Relaxed structures: Co4NiSi10

In Co4NiSi10, every Co atom was replaced by Ru or Ir. Each began in the structure of Co4NiSi10, and the atoms and the lattice relaxed within its symmetry.

Ru4NiSi10 (I4/m), held on the lattice of Co4NiSi10, relaxed in PBEsol (Quantum ESPRESSO):
{"group": "I4/m", "cell": {"a": 8.404, "c": 5.324}, "sites": [["Ni", "2b", 0, 0, 0.5], ["Ru", "8h", 0.0793, 0.2717, 0], ["Si", "4d", 0, 0.5, 0.25], ["Si", "16i", 0.1094, 0.7927, 0.2847]]}
